Crystal record: Mg4SnTeSe4 (Cm)

This crystal was derived from Cd4SnTe5 (Imm2; itself made from PbCd4Te5 by substitution) by replacing Cd by Mg, then replacing 80% of the Te by Se in an ordered pattern.

HSE06: hybrid DFT (VASP), gave the structure
r2SCAN: meta-GGA DFT (VASP), relaxed for itself
PET-OMat-S: machine-learned potential, relaxed for itself

Computing times, on virtual CPUs of a shared Intel Xeon server
Method | k-points | One run
HSE06 (VASP) | 3×3×3 | 4.9 min on 4 CPUs
r2SCAN (VASP) | 6×6×6 | 4.6 min on 2 CPUs
PBEsol0 (VASP) | 3×3×3 | 2 min on 8 CPUs
PET-OMat-S | n/a | under 1 s on 1 CPU
One run is the wall time to compute the 10-atom cell from scratch, at fixed geometry with those k-points, plus any analysis of its bands, orbitals and charges, which differs between methods. Semilocal runs correct the energies, forces and stresses of HSE06 (VASP) for a coarse k-mesh, and a single run's time leaves them out.

Spin-orbit coupling is left out of the properties listed below, though the crystal holds Te. The HSE06 k-mesh is coarse, which can put its gap about 0.1 eV off.

Property | HSE06 | r2SCAN | PET-OMat-S
Band gap (eV) | 2.21 | 1.81 | n/a
Formation energy (eV/atom) | −1.062 | −1.100 | −0.948
Volume per atom (Å³) | 29.31 | 29.23 | 30.23
Bulk modulus (GPa) | n/a | n/a | 31
Harmonic-mean electron mass (m_e) | n/a | 0.877 | n/a

In HSE06 the gap is indirect. The hybrid PBEsol0 in the program VASP disagrees on the band gap, giving 2.82 eV.

At 0 K, PET-OMat-S finds no imaginary vibration in a supercell of 80 atoms.

data_Mg4SnTeSe4
_symmetry_space_group_name_H-M 'Cm'
_symmetry_Int_Tables_number 8
_cell_length_a 21.893
_cell_length_b 4.328
_cell_length_c 6.301
_cell_angle_alpha 90
_cell_angle_beta 100.89
_cell_angle_gamma 90
loop_
_atom_site_label
_atom_site_fract_x
_atom_site_fract_y
_atom_site_fract_z
Mg1 0.6056 0 0.648
Mg2 0.1964 0 0.2137
Mg3 0.7978 0 0.7396
Mg4 0.3996 0 0.3761
Sn1 0.99 0 0.0304
Se1 0.1024 0 0.8838
Se2 0.6972 0 0.446
Te1 0.3007 0 0.0175
Se3 0.8948 0 0.5781
Se4 0.5155 0 0.3168

Sn has 4 Se at 2.79 to 3.20 Å.